Monoclinic Pt4S5Se3 from first principles

The starting structure is that of PtS2 (P-3m1), with 3/8 of the S replaced by Se in one ordered arrangement.

PBE+D3(BJ): plane-wave DFT, gave the structure
r2SCAN: meta-GGA DFT, at the PBE+D3(BJ) geometry

Computing times, on virtual CPUs of a shared Intel Xeon (Granite Rapids) server
Method | k-points | One run
PBE+D3(BJ) | 5×8×3 | 5.4 min on 1 CPU
r2SCAN | 5×8×3 | 2.4 min on 1 CPU
One run is the wall time to compute the 12-atom cell from scratch, at fixed geometry with those k-points, plus any analysis of its bands, orbitals and charges, which differs between methods.

The density of states is a broadened average over interpolated bands, and can be 20% or more from the value at the Fermi level itself. The formation energy's elemental references include the S8 molecule.

data_Pt4S5Se3
_symmetry_space_group_name_H-M 'Pm'
_symmetry_Int_Tables_number 6
_cell_length_a 6.323
_cell_length_b 3.651
_cell_length_c 9.504
_cell_angle_alpha 90
_cell_angle_beta 90.09
_cell_angle_gamma 90
loop_
_atom_site_label
_atom_site_fract_x
_atom_site_fract_y
_atom_site_fract_z
S1 0.168 0.5 0.8655
S2 0.1656 0.5 0.3741
S3 0.3306 0 0.6318
S4 0.6684 0 0.874
S5 0.3335 0 0.118
Se1 0.8328 0.5 0.6395
Se2 0.8375 0.5 0.1334
Se3 0.6634 0 0.3679
Pt1 0.0059 0 0.9936
Pt2 0.0058 0 0.5018
Pt3 0.4982 0.5 0.9953
Pt4 0.4902 0.5 0.505

Formation energy (eV/atom): PBE+D3(BJ) gives −0.430
Volume per atom (Å³): PBE+D3(BJ) gives 18.29
Density of states within 0.4 eV of E_F (states/eV per atom): PBE+D3(BJ) gives 0.17, r2SCAN gives 0.13

It has no band gap in PBE+D3(BJ), and the states at the Fermi level are mainly S p, Se p and Pt d.